Relaxed structures: CoNi2Si6

In CoNi2Si6, every Co atom was replaced by Pd, Ir or Pt. Each began in the structure of CoNi2Si6, and the atoms and the lattice relaxed within its symmetry.

CoNi2Si6 (I4/mmm), relaxed in r2SCAN (VASP):
{"group": "I4/mmm", "cell": {"a": 3.773, "c": 16.058}, "sites": [["Co", "2a", 0, 0, 0], ["Ni", "4e", 0, 0, 0.3324], ["Si", "4d", 0, 0.5, 0.25], ["Si", "8g", 0, 0.5, 0.0815]]}

PdNi2Si6 (I4/mmm), relaxed in PBEsol (VASP):
{"group": "I4/mmm", "cell": {"a": 3.823, "c": 17.22}, "sites": [["Ni", "4e", 0, 0, 0.3283], ["Pd", "2a", 0, 0, 0], ["Si", "4d", 0, 0.5, 0.25], ["Si", "8g", 0, 0.5, 0.0925]]}

IrNi2Si6 (I4/mmm), relaxed in r2SCAN (VASP):
{"group": "I4/mmm", "cell": {"a": 3.871, "c": 16.474}, "sites": [["Ir", "2a", 0, 0, 0], ["Ni", "4e", 0, 0, 0.3273], ["Si", "4d", 0, 0.5, 0.25], ["Si", "8g", 0, 0.5, 0.0899]]}

IrNi2Si6 (I4/mmm), relaxed in PBEsol (VASP):
{"group": "I4/mmm", "cell": {"a": 3.88, "c": 16.422}, "sites": [["Ir", "2a", 0, 0, 0], ["Ni", "4e", 0, 0, 0.3276], ["Si", "4d", 0, 0.5, 0.25], ["Si", "8g", 0, 0.5, 0.0897]]}

PtNi2Si6 (I4/mmm), relaxed in PBEsol (VASP):
{"group": "I4/mmm", "cell": {"a": 3.869, "c": 16.857}, "sites": [["Ni", "4e", 0, 0, 0.3287], ["Pt", "2a", 0, 0, 0], ["Si", "4d", 0, 0.5, 0.25], ["Si", "8g", 0, 0.5, 0.0922]]}
